Relaxed structures: GaAl5N5P

One point defect at a time was put into GaAl5N5P: N vacancy (site 4 of 5); N vacancy (site 5 of 5); Al vacancy (site 2 of 5). The perfect cell has 36 atoms. Its lattice was held, and the atoms relaxed.

GaAl5N5P (Cm), relaxed in r2SCAN (VASP):
{"group": "Cm", "cell": {"a": 11.866, "b": 3.24, "c": 7.718, "beta": 105.8}, "sites": [["Al", "2a", 0.0536, 0.5, 0.1154], ["Al", "2a", 0.1083, 0.5, 0.7709], ["Al", "2a", 0.2404, 0, 0.4243], ["Al", "2a", 0.2778, 0, 0.0498], ["Al", "2a", 0.3828, 0.5, 0.7769], ["Ga", "2a", 0.4359, 0.5, 0.3689], ["N", "2a", 0.1521, 0, 0.1721], ["N", "2a", 0.2649, 0.5, 0.9159], ["N", "2a", 0.321, 0.5, 0.5086], ["N", "2a", 0.4242, 0, 0.2202], ["N", "2a", 0.4751, 0, 0.8606], ["P", "2a", 0.104, 0, 0.5764]]}

GaAl5N5P (Cm), relaxed in PBEsol (VASP):
{"group": "Cm", "cell": {"a": 11.871, "b": 3.244, "c": 7.724, "beta": 105.86}, "sites": [["Al", "2a", 0.0533, 0.5, 0.1158], ["Al", "2a", 0.1076, 0.5, 0.7719], ["Al", "2a", 0.2412, 0, 0.423], ["Al", "2a", 0.2778, 0, 0.0494], ["Al", "2a", 0.3819, 0.5, 0.7759], ["Ga", "2a", 0.4366, 0.5, 0.3695], ["N", "2a", 0.1516, 0, 0.1711], ["N", "2a", 0.265, 0.5, 0.9161], ["N", "2a", 0.3217, 0.5, 0.5079], ["N", "2a", 0.4241, 0, 0.2218], ["N", "2a", 0.4739, 0, 0.8607], ["P", "2a", 0.1053, 0, 0.5769]]}

A neutral N vacancy (site 4 of 5) in GaAl5N5P (Cm), 36-atom cell, spin-polarized, relaxed in r2SCAN (VASP):
35
Lattice="5.9324 -4.8593 -0.0751 5.9324 4.8593 -0.0751 -2.0079 0 7.4523" pbc="T T T"
Al 9.249 -1.62 0.349
Al 3.149 0.032 0.327
Al 9.082 1.588 0.252
Al 6.218 -3.241 0.737
Al 6.218 0.002 0.737
Al 6.395 3.24 0.773
N 7.37 1.574 1.178
N 1.437 0.045 1.253
N 4.522 -3.275 1.586
N 4.522 0.035 1.586
N 4.736 3.24 1.625
Ga 10.393 -0.009 2.642
Ga 4.417 -1.62 2.655
Ga 4.46 1.629 2.717
Al 8.044 -1.62 3.003
Al 7.942 1.599 3.047
Al 2.009 0.021 3.122
N 2.776 -1.62 3.719
N 8.75 0.005 3.698
N 2.818 1.614 3.773
P 6.055 -1.62 4.108
P 6.038 1.595 4.243
P 0.106 0.024 4.318
Al 5.671 -3.181 5.648
Al 5.671 -0.059 5.648
Al 5.668 3.24 5.647
Al 2.938 -1.62 5.72
Al 8.912 -0.014 5.652
Al 2.979 1.634 5.727
N 3.884 -3.237 6.301
N 3.884 -0.003 6.301
N 3.914 3.24 6.348
N 7.227 -0.042 6.73
N 1.277 -1.62 6.815
N 1.294 1.662 6.805

A neutral N vacancy (site 4 of 5) in GaAl5N5P (Cm), 36-atom cell, spin-polarized, relaxed in PBEsol (VASP):
35
Lattice="5.9352 -4.8657 -0.0784 5.9352 4.8657 -0.0784 -2.013 0 7.4573" pbc="T T T"
Al 9.091 1.59 0.243
Al 9.246 -1.622 0.334
Al 3.156 0.031 0.321
Al 6.23 -3.255 0.736
Al 6.23 0.011 0.736
Al 6.389 3.244 0.772
N 1.436 0.043 1.247
N 7.371 1.579 1.169
N 4.53 -3.274 1.593
N 4.53 0.03 1.593
N 4.723 3.244 1.639
Ga 10.406 -0.004 2.643
Ga 4.421 -1.622 2.659
Ga 4.471 1.626 2.722
Al 8.054 -1.622 2.981
Al 7.952 1.599 3.035
Al 2.017 0.023 3.114
N 2.781 -1.622 3.713
N 8.762 0.004 3.685
N 2.827 1.618 3.763
P 6.073 -1.622 4.1
P 0.117 0.032 4.331
P 6.052 1.589 4.253
Al 8.901 -0.015 5.641
Al 5.658 -3.17 5.661
Al 2.921 -1.622 5.715
Al 5.658 -0.074 5.661
Al 2.966 1.637 5.72
Al 5.654 3.244 5.652
N 3.863 -3.239 6.305
N 3.863 -0.005 6.305
N 3.896 3.244 6.352
N 7.229 -0.042 6.73
N 1.271 -1.622 6.821
N 1.294 1.664 6.809

A neutral N vacancy (site 5 of 5) in GaAl5N5P (Cm), 36-atom cell, spin-polarized, relaxed in r2SCAN (VASP):
35
Lattice="5.9324 -4.8593 -0.0751 5.9324 4.8593 -0.0751 -2.0079 0 7.4523" pbc="T T T"
Al 9.033 -1.647 0.256
Al 3.2 0 0.331
Al 9.033 1.647 0.256
Al 6.321 -3.254 0.75
Al 6.321 3.254 0.75
Al 6.327 0 0.786
N 7.339 -1.657 1.234
N 1.453 0 1.247
N 7.339 1.657 1.234
N 4.563 -3.235 1.528
N 4.563 3.235 1.528
N 4.579 0 1.601
Ga 10.371 0 2.536
Ga 4.46 -1.616 2.716
Ga 4.46 1.616 2.716
Al 7.931 -1.627 3.066
Al 2.016 0 3.111
Al 7.931 1.627 3.066
N 8.761 0 3.585
N 2.798 -1.621 3.746
N 2.798 1.621 3.746
P 0.068 0 4.234
P 6.048 -1.529 4.282
P 6.048 1.529 4.282
Al 9.059 0 5.522
Al 5.698 -3.227 5.62
Al 5.698 3.227 5.62
Al 2.975 -1.622 5.733
Al 2.975 1.622 5.733
Al 5.685 0 5.893
N 3.947 -3.228 6.312
N 3.947 3.228 6.312
N 3.833 0 6.36
N 1.296 -1.616 6.78
N 1.296 1.616 6.78

A neutral N vacancy (site 5 of 5) in GaAl5N5P (Cm), 36-atom cell, spin-polarized, relaxed in PBEsol (VASP):
35
Lattice="5.9352 -4.8657 -0.0784 5.9352 4.8657 -0.0784 -2.013 0 7.4573" pbc="T T T"
Al 9.043 -1.645 0.244
Al 9.043 1.645 0.244
Al 3.201 0 0.324
Al 6.322 -3.258 0.749
Al 6.322 3.258 0.749
Al 6.317 0 0.796
N 7.338 -1.655 1.222
N 1.451 0 1.24
N 7.338 1.655 1.222
N 4.563 -3.237 1.538
N 4.563 3.237 1.538
N 4.571 0 1.613
Ga 10.378 0 2.532
Ga 4.466 -1.62 2.718
Ga 4.466 1.62 2.718
Al 7.944 -1.631 3.052
Al 2.029 0 3.101
Al 7.944 1.631 3.052
N 8.768 0 3.578
N 2.807 -1.623 3.742
N 2.807 1.623 3.742
P 0.077 0 4.234
P 6.063 -1.524 4.286
P 6.063 1.524 4.286
Al 9.043 0 5.516
Al 5.687 -3.231 5.624
Al 5.687 3.231 5.624
Al 2.967 -1.624 5.728
Al 2.967 1.624 5.728
Al 5.686 0 5.913
N 3.927 -3.236 6.314
N 3.927 3.236 6.314
N 3.826 0 6.368
N 1.295 -1.618 6.781
N 1.295 1.618 6.781

A neutral Al vacancy (site 2 of 5) in GaAl5N5P (Cm), 36-atom cell, spin-polarized, relaxed in r2SCAN (VASP):
35
Lattice="5.9324 -4.8593 -0.0751 5.9324 4.8593 -0.0751 -2.0079 0 7.4523" pbc="T T T"
Al 9.145 -1.588 0.251
Al 3.218 0 0.256
Al 9.145 1.588 0.251
Al 6.366 -3.224 0.747
Al 6.343 0 0.669
Al 6.366 3.224 0.747
N 7.395 -1.597 1.179
N 1.464 0 1.228
N 7.395 1.597 1.179
N 4.639 -3.207 1.61
N 4.576 0 1.567
N 4.639 3.207 1.61
Ga 10.395 0 2.59
Ga 4.439 -1.597 2.706
Ga 4.439 1.597 2.706
Al 7.88 -1.574 3.049
Al 7.88 1.574 3.049
Al 1.982 0 3.089
N 2.729 -1.655 3.726
N 8.763 0 3.655
N 2.729 1.655 3.726
P 0.075 0 4.33
P 5.97 -1.099 4.355
P 5.97 1.099 4.355
Al 5.677 -3.051 5.635
Al 5.677 3.051 5.635
Al 2.947 -1.616 5.722
Al 9.006 0 5.659
Al 2.947 1.616 5.722
N 3.949 -3.193 6.309
N 3.949 3.193 6.309
N 3.639 0 6.372
N 1.268 -1.677 6.761
N 7.484 0 6.789
N 1.268 1.677 6.761

A neutral Al vacancy (site 2 of 5) in GaAl5N5P (Cm), 36-atom cell, spin-polarized, relaxed in PBEsol (VASP):
35
Lattice="5.9352 -4.8657 -0.0784 5.9352 4.8657 -0.0784 -2.013 0 7.4573" pbc="T T T"
Al 9.146 -1.584 0.239
Al 3.229 0 0.249
Al 9.146 1.584 0.239
Al 6.365 -3.232 0.745
Al 6.348 0 0.664
Al 6.365 3.232 0.745
N 7.393 -1.601 1.174
N 1.465 0 1.22
N 7.393 1.601 1.174
N 4.636 -3.213 1.618
N 4.579 0 1.58
N 4.636 3.213 1.618
Ga 10.394 0 2.581
Ga 4.45 -1.604 2.708
Ga 4.45 1.604 2.708
Al 7.882 -1.58 3.042
Al 7.882 1.58 3.042
Al 1.999 0 3.076
N 2.737 -1.656 3.724
N 8.766 0 3.652
N 2.737 1.656 3.724
P 0.082 0 4.328
P 5.975 -1.1 4.376
P 5.975 1.1 4.376
Al 5.67 -3.062 5.642
Al 5.67 3.062 5.642
Al 2.947 -1.616 5.717
Al 8.991 0 5.657
Al 2.947 1.616 5.717
N 3.935 -3.201 6.311
N 3.935 3.201 6.311
N 3.643 0 6.369
N 1.27 -1.677 6.763
N 7.462 0 6.771
N 1.27 1.677 6.763
